Mg2BeZn3Te6 (P3m1)

Mg2BeZn3Te6 was modelled from Mg2HgZn3Te6 (P3m1; itself made from ZnTe by substitution) by replacing Hg by Be.

Method
Structure relaxed by PBEsol in the program VASP. Also run on that structure: the hybrid HSE06@PBE (GPAW). Relaxed separately: the machine-learned potential PET-MAD-S 1.6.

Computing times, on virtual CPUs of a shared server
Method | k-points | One run
PBEsol (VASP) | 7×7×1 | not given
HSE06@PBE (GPAW) | 4×4×1 | 78 s on 4 CPUs
PET-MAD-S 1.6 | n/a | under 1 s on 1 CPU
One run is the wall time to compute the 12-atom cell from scratch, at fixed geometry with those k-points, plus any analysis of its bands, orbitals and charges, which differs between methods.

Spin-orbit coupling is left out of the properties listed below, though the crystal holds Te.

Structure
data_Mg2BeZn3Te6
_symmetry_space_group_name_H-M 'P3m1'
_symmetry_Int_Tables_number 156
_cell_length_a 4.305
_cell_length_b 4.305
_cell_length_c 21.442
_cell_angle_alpha 90
_cell_angle_beta 90
_cell_angle_gamma 120
loop_
_atom_site_label
_atom_site_fract_x
_atom_site_fract_y
_atom_site_fract_z
Mg1 0 0 0.743
Mg2 0.6667 0.3333 0.0882
Zn1 0.3333 0.6667 0.9141
Zn2 0.3333 0.6667 0.4226
Zn3 0 0 0.2596
Te1 0 0 0.8729
Te2 0.6667 0.3333 0.6909
Te3 0.3333 0.6667 0.5452
Te4 0 0 0.3817
Te5 0.6667 0.3333 0.2181
Te6 0.3333 0.6667 0.0362
Be1 0.6667 0.3333 0.5775

Properties
Property | Method and value
Band gap (eV) | PBEsol gives 1.49, HSE06@PBE gives 2.42
Formation energy (eV/atom) | PBEsol gives −0.490, PET-MAD-S 1.6 gives −0.702
Volume per atom (Å³) | PBEsol gives 28.67, PET-MAD-S 1.6 gives 29.16
Bulk modulus (GPa) | PET-MAD-S 1.6 gives 43
Harmonic-mean electron mass (m_e) | PBEsol gives 0.123

In PBEsol the gap is direct; the valence edge is mainly Te p; the conduction edge is mainly Zn s and Te s.

Stability
At 0 K, PET-MAD-S 1.6 finds no imaginary vibration in a supercell of 48 atoms.